NbMoRuIr5 (Pmm2)

NbMoRuIr5 was derived from TaMoRuCo5 (Pmm2; itself made from TaCo3 by substitution) by replacing Co by Ir, then replacing Ta by Nb.

How was it computed?
VASP relaxed the cell in r2SCAN, with PBE PAW potentials (Nb_sv, Mo_sv, Ru_pv, Ir), a 450 eV cutoff, Gaussian smearing of 0.1 eV. That geometry also served for the hybrid HSE06 (VASP). A copy was also relaxed with PBEsol (GPAW) and the machine-learned potential PET-OMAD-S.

Computing times, on virtual CPUs of a shared Intel Xeon server
Method | k-points | One run
r2SCAN (VASP) | 10×10×5 | not given
r2SCAN (GPAW) | 10×10×5 | 6 min on 8 CPUs
PBEsol (GPAW) | 10×10×5 | 2.9 min on 8 CPUs
mBEEF (VASP) | 10×10×5 | not given
HSE06 (VASP) | 8×8×4 | not given
PET-OMAD-S | n/a | under 1 s on 1 CPU
One run is the wall time to compute the 8-atom cell from scratch, at fixed geometry with those k-points, plus any analysis of its bands, orbitals and charges, which differs between methods. HSE06 (VASP) takes its exact exchange from every second k-point along each axis.

HSE06 tends to make a metal's bands too wide and its moments too large, so a GGA is often nearer to measurement. The density of states is a broadened average over interpolated bands, and can be 20% or more from the value at the Fermi level itself.

Where are the atoms?
The crystal is orthorhombic (Pmm2). Its primitive cell in extended XYZ format, in Å:
8
Lattice="3.8705 0 0 0 3.8958 0 0 0 7.7534" pbc="T T T"
Ir 0 1.948 5.788
Ir 1.935 0 5.793
Ir 1.935 1.948 0.004
Ir 0 1.948 1.974
Ir 1.935 1.948 3.872
Mo 0 0 3.832
Ru 1.935 0 1.991
Nb 0 0 0.006

What is known of its stability?
At 0 K, PET-OMAD-S finds no imaginary vibration in a supercell of 32 atoms.

What does the calculation predict?
Property | r2SCAN | HSE06 | PBEsol | PET-OMAD-S
Formation energy (eV/atom) | −0.464 | n/a | −0.422 | −0.405
Volume per atom (Å³) | 14.61 | n/a | 14.33 | 14.35
Bulk modulus (GPa) | n/a | n/a | n/a | 310
Density of states at E_F (states/eV per atom) | 0.46 | 0.29 | 0.53 | n/a

It has no band gap in r2SCAN. It has none in HSE06 either.